Orthorhombic SnPb3 from first principles

SnPb3 was derived from GeSi3 (Pmmn; itself made from Si by substitution) by replacing Si by Pb, then replacing Ge by Sn.

How was it computed?
We optimised the atoms and lattice with plane-wave r2SCAN in VASP, keeping the symmetry. For comparison we relaxed it with PBEsol (VASP).

Computing times, on virtual CPUs of a shared Intel Xeon server
Method | k-points | One run
r2SCAN (VASP) | 9×4×6 | not given
r2SCAN (GPAW) | 9×4×6 | 7.4 min on 8 CPUs
PBEsol (VASP) | 9×4×6 | not given
TPSS (VASP) | 9×4×6 | not given
OFR2 (VASP) | 9×4×6 | not given
HSE06 (VASP) | 8×4×6 | not given
One run is the wall time to compute the 8-atom cell from scratch, at fixed geometry with those k-points, plus any analysis of its bands, orbitals and charges, which differs between methods. HSE06 (VASP) takes its exact exchange from every second k-point along each axis.

The density of states is a broadened average over interpolated bands, and can be 20% or more from the value at the Fermi level itself.

Where are the atoms?
The crystal is orthorhombic (Pmmn). Its primitive cell in POSCAR format:
SnPb3
1.0
4.839 0 0
0 9.7294 0
0 0 6.8514
Pb Sn
6 2
Direct
0 0.7518 0.129
0 0.5 0.3845
0 0.2482 0.129
0.5 0.2518 0.871
0.5 0 0.6155
0.5 0.7482 0.871
0 0 0.3705
0.5 0.5 0.6295

What does the calculation predict?
Formation energy (eV/atom): r2SCAN gives 0.143, PBEsol gives 0.249
Volume per atom (Å³): r2SCAN gives 40.32, PBEsol gives 39.60
Density of states at E_F (states/eV per atom): r2SCAN gives 0.22, PBEsol gives 0.24

It has no band gap in r2SCAN, and the states at the Fermi level are mainly Pb p and Sn p. It has none in HSE06 either. The machine-learned potential SevenNet-l3i5 has no result, as it relaxes the parent to another structure.

What is known of its stability?
In r2SCAN it is unstable against its elements.